Relaxed structures: In4Ga4Se5Te3

One point defect at a time was put into In4Ga4Se5Te3: Te-on-Se antisite (site 2 of 5); Ga-on-In antisite (site 1 of 4). The perfect cell has 32 atoms. Its lattice was held, and the atoms relaxed.

In4Ga4Se5Te3 (Pm), relaxed in r2SCAN+D3(BJ):
{"group": "Pm", "cell": {"a": 6.957, "b": 4.006, "c": 16.879, "beta": 90.13}, "sites": [["Ga", "1a", 0.4949, 0, 0.9291], ["Ga", "1b", 0.3408, 0.5, 0.5655], ["Ga", "1b", 0.3429, 0.5, 0.4186], ["Ga", "1b", 0.9947, 0.5, 0.9305], ["In", "1a", 0.4959, 0, 0.0839], ["In", "1a", 0.8322, 0, 0.4091], ["In", "1a", 0.8408, 0, 0.5711], ["In", "1b", 0.9956, 0.5, 0.0846], ["Se", "1a", 0.1907, 0, 0.3528], ["Se", "1a", 0.1907, 0, 0.631], ["Se", "1a", 0.8293, 0, 0.1598], ["Se", "1b", 0.3291, 0.5, 0.1589], ["Se", "1b", 0.6467, 0.5, 0.3409], ["Te", "1a", 0.8294, 0, 0.854], ["Te", "1b", 0.3256, 0.5, 0.8535], ["Te", "1b", 0.6538, 0.5, 0.6567]]}

In4Ga4Se5Te3 (Pm), relaxed in rVV10:
{"group": "Pm", "cell": {"a": 7.127, "b": 4.106, "c": 16.684, "beta": 90.12}, "sites": [["Ga", "1a", 0.4944, 0, 0.926], ["Ga", "1b", 0.3388, 0.5, 0.5683], ["Ga", "1b", 0.3408, 0.5, 0.4164], ["Ga", "1b", 0.9947, 0.5, 0.9284], ["In", "1a", 0.4954, 0, 0.086], ["In", "1a", 0.8342, 0, 0.4064], ["In", "1a", 0.8435, 0, 0.5735], ["In", "1b", 0.9955, 0.5, 0.0874], ["Se", "1a", 0.1908, 0, 0.3475], ["Se", "1a", 0.1908, 0, 0.6369], ["Se", "1a", 0.8287, 0, 0.1641], ["Se", "1b", 0.3292, 0.5, 0.1631], ["Se", "1b", 0.6471, 0.5, 0.3376], ["Te", "1a", 0.8301, 0, 0.8496], ["Te", "1b", 0.3245, 0.5, 0.8485], ["Te", "1b", 0.6548, 0.5, 0.6602]]}

In4Ga4Se5Te3 (Pm), relaxed in r2SCAN+D3(BJ)-ATM:
{"group": "Pm", "cell": {"a": 6.963, "b": 4.01, "c": 16.968, "beta": 90.13}, "sites": [["Ga", "1a", 0.4948, 0, 0.9296], ["Ga", "1b", 0.3411, 0.5, 0.5651], ["Ga", "1b", 0.3432, 0.5, 0.4188], ["Ga", "1b", 0.9947, 0.5, 0.9308], ["In", "1a", 0.4958, 0, 0.0837], ["In", "1a", 0.8321, 0, 0.4095], ["In", "1a", 0.8406, 0, 0.5708], ["In", "1b", 0.9957, 0.5, 0.0843], ["Se", "1a", 0.1906, 0, 0.3535], ["Se", "1a", 0.1908, 0, 0.63], ["Se", "1a", 0.8293, 0, 0.159], ["Se", "1b", 0.3291, 0.5, 0.1583], ["Se", "1b", 0.6469, 0.5, 0.3416], ["Te", "1a", 0.8291, 0, 0.8548], ["Te", "1b", 0.3258, 0.5, 0.8543], ["Te", "1b", 0.6538, 0.5, 0.656]]}

A neutral Te-on-Se antisite (site 2 of 5) in In4Ga4Se5Te3 (Pm), 32-atom cell, relaxed in r2SCAN+D3(BJ):
32
Lattice="0 -8.0121 0 6.9566 -4.006 -0.0075 -0.0186 4.006 16.8794" pbc="T T T"
Ga 3.507 -8.012 1.188
Ga 0.034 -6.011 1.171
Ga 3.504 -4.006 1.171
Ga 0.034 -2.001 1.171
Te 4.68 -10.022 2.453
Te 1.183 -8.012 2.465
Te 4.68 -6.002 2.453
Te 1.185 -4.006 2.456
Te 2.395 -6.003 5.802
Te 2.395 -2.009 5.802
Te 5.667 -8.012 6.045
Se 5.62 -4.006 6.23
In 1.102 0 7.248
Ga 4.557 -5.962 7.342
In 1.187 -4.006 7.305
Ga 4.557 -2.05 7.342
Ga 4.546 -5.998 9.818
Ga 4.546 -2.014 9.818
In 1.169 -4.006 10.028
In 1.15 0 9.984
Se 5.612 -8.012 10.909
Se 5.616 -4.006 10.938
Se 2.445 -6.024 11.155
Se 2.445 -1.988 11.155
Se 4.654 -6.007 14.187
Se 1.17 -4.006 14.177
Se 4.654 -2.005 14.187
Se 1.164 0 14.176
In 0.013 -2.005 15.45
In 3.486 0 15.441
In 0.013 2.005 15.45
In 3.488 -4.006 15.454

A neutral Te-on-Se antisite (site 2 of 5) in In4Ga4Se5Te3 (Pm), 32-atom cell, relaxed in rVV10:
32
Lattice="0 -8.2117 0 7.1273 -4.1059 -0.0073 -0.0187 4.1059 16.6841" pbc="T T T"
Ga 3.594 -8.212 1.223
Ga 0.034 -6.161 1.194
Ga 3.589 -4.106 1.2
Ga 0.034 -2.051 1.194
Te 4.798 -10.276 2.502
Te 1.205 -8.212 2.511
Te 4.798 -6.148 2.502
Te 1.21 -4.106 2.499
Te 2.453 -6.152 5.677
Te 2.453 -2.06 5.677
Te 5.802 -8.212 5.882
Se 5.759 -4.106 6.06
In 1.113 0 7.123
Ga 4.687 -6.109 7.216
In 1.195 -4.106 7.179
Ga 4.687 -2.103 7.216
Ga 4.676 -6.146 9.746
Ga 4.676 -2.066 9.746
In 1.165 0 9.912
In 1.186 -4.106 9.954
Se 5.752 -8.212 10.871
Se 5.756 -4.106 10.903
Se 2.503 -6.173 11.082
Se 2.503 -2.039 11.082
Se 1.2 -4.106 13.942
Se 1.193 0 13.94
Se 4.767 -6.156 13.952
Se 4.767 -2.056 13.952
In 3.576 -4.106 15.239
In 0.013 -2.054 15.225
In 3.573 0 15.222
In 0.013 2.054 15.225

A neutral Te-on-Se antisite (site 2 of 5) in In4Ga4Se5Te3 (Pm), 32-atom cell, relaxed in r2SCAN+D3(BJ)-ATM:
32
Lattice="0 -8.0204 0 6.9632 -4.0102 -0.0077 -0.019 4.0102 16.9683" pbc="T T T"
Ga 3.51 -8.02 1.185
Ga 0.033 -6.017 1.172
Ga 3.507 -4.01 1.172
Ga 0.033 -2.004 1.172
Te 4.683 -10.031 2.453
Te 1.184 -8.02 2.464
Te 4.683 -6.009 2.453
Te 1.186 -4.01 2.456
Te 2.399 -6.009 5.845
Te 2.399 -2.011 5.845
Te 5.671 -8.02 6.091
Se 5.625 -4.01 6.279
In 1.188 -4.01 7.346
In 1.105 0 7.291
Ga 4.562 -5.968 7.387
Ga 4.562 -2.052 7.387
Ga 4.551 -6.004 9.867
Ga 4.551 -2.016 9.867
In 1.153 0 10.03
In 1.172 -4.01 10.072
Se 5.619 -8.02 10.955
Se 5.622 -4.01 10.984
Se 2.447 -6.029 11.202
Se 2.447 -1.991 11.202
Se 4.656 -6.013 14.273
Se 1.169 -4.01 14.264
Se 4.656 -2.007 14.273
Se 1.164 0 14.264
In 3.49 -4.01 15.538
In 0.011 -2.006 15.536
In 3.489 0 15.528
In 0.011 2.006 15.536

A neutral Ga-on-In antisite (site 1 of 4) in In4Ga4Se5Te3 (Pm), 32-atom cell, relaxed in r2SCAN+D3(BJ):
32
Lattice="0 -8.0121 0 6.9566 -4.006 -0.0075 -0.0186 4.006 16.8794" pbc="T T T"
Ga 0.048 -2.003 1.011
Ga 3.539 -8.028 1.189
Ga 0.033 -6.009 1.171
Ga 3.539 -3.99 1.189
Te 1.185 -8.044 2.393
Te 4.736 -6.009 2.403
Te 1.185 -3.974 2.393
Te 4.705 -10.015 2.496
Te 2.384 -6.009 5.785
Te 2.385 -2.003 5.791
Se 5.608 -8.015 6.236
Se 5.608 -4.003 6.236
In 1.089 -4.006 7.243
In 1.089 0 7.243
Ga 4.558 -6.009 7.33
Ga 4.553 -2.003 7.339
Ga 4.54 -6.009 9.811
Ga 4.539 -2.003 9.823
In 1.145 -4.003 9.981
In 1.145 -0.003 9.981
Se 5.603 -8.011 10.921
Se 5.603 -4.007 10.921
Se 2.429 -6.009 11.13
Se 2.427 -2.003 11.152
Se 4.668 -6.009 14.141
Se 1.133 -4.102 14.282
Se 4.777 -2.003 14.284
Se 1.133 0.096 14.282
Ga 0.026 2.003 15.43
In 3.525 -4.035 15.462
In -0.005 -2.003 15.456
In 3.525 0.029 15.462

A neutral Ga-on-In antisite (site 1 of 4) in In4Ga4Se5Te3 (Pm), 32-atom cell, relaxed in rVV10:
32
Lattice="0 -8.2117 0 7.1273 -4.1059 -0.0073 -0.0187 4.1059 16.6841" pbc="T T T"
Ga 0.047 -2.053 1.034
Ga 3.624 -8.224 1.226
Ga 0.039 -6.159 1.194
Ga 3.624 -4.094 1.226
Te 1.207 -8.245 2.442
Te 1.207 -4.073 2.442
Te 4.826 -10.265 2.543
Te 4.858 -6.159 2.462
Te 2.438 -6.159 5.652
Te 2.44 -2.053 5.664
Se 5.748 -8.216 6.066
Se 5.748 -4.102 6.066
In 1.101 -4.107 7.119
In 1.101 0.001 7.119
Ga 4.686 -6.159 7.196
Ga 4.681 -2.053 7.211
Ga 4.668 -6.159 9.732
Ga 4.668 -2.053 9.75
In 1.162 -4.102 9.912
In 1.162 -0.004 9.912
Se 5.743 -8.209 10.882
Se 5.743 -4.108 10.882
Se 2.489 -6.159 11.059
Se 2.487 -2.053 11.088
Se 4.78 -6.159 13.918
Se 1.162 -4.202 14.039
Se 4.888 -2.053 14.042
Se 1.162 0.096 14.039
In 3.608 -4.129 15.248
In 0.002 -2.053 15.231
In 3.608 0.023 15.248
Ga 0.023 2.053 15.205

A neutral Ga-on-In antisite (site 1 of 4) in In4Ga4Se5Te3 (Pm), 32-atom cell, relaxed in r2SCAN+D3(BJ)-ATM:
32
Lattice="0 -8.0204 0 6.9632 -4.0102 -0.0077 -0.019 4.0102 16.9683" pbc="T T T"
Ga 0.049 -2.005 1.012
Ga 3.544 -8.037 1.186
Ga 0.033 -6.015 1.171
Ga 3.544 -3.994 1.186
Te 1.188 -8.052 2.392
Te 4.74 -6.015 2.4
Te 1.188 -3.979 2.392
Te 4.709 -10.026 2.495
Te 2.386 -6.015 5.829
Te 2.387 -2.005 5.835
Se 5.612 -8.023 6.285
Se 5.612 -4.008 6.285
In 1.09 -4.01 7.287
In 1.09 0 7.287
Ga 4.56 -6.015 7.377
Ga 4.556 -2.005 7.385
Ga 4.543 -6.015 9.86
Ga 4.542 -2.005 9.87
In 1.145 -4.008 10.027
In 1.145 -0.002 10.027
Se 5.608 -8.019 10.967
Se 5.608 -4.011 10.967
Se 2.429 -6.015 11.178
Se 2.428 -2.005 11.198
Se 4.673 -6.015 14.225
Se 1.134 -4.106 14.37
Se 4.782 -2.005 14.371
Se 1.134 0.096 14.37
In 3.529 -4.04 15.547
In -0.005 -2.005 15.543
In 3.529 0.03 15.547
Ga 0.026 2.005 15.518
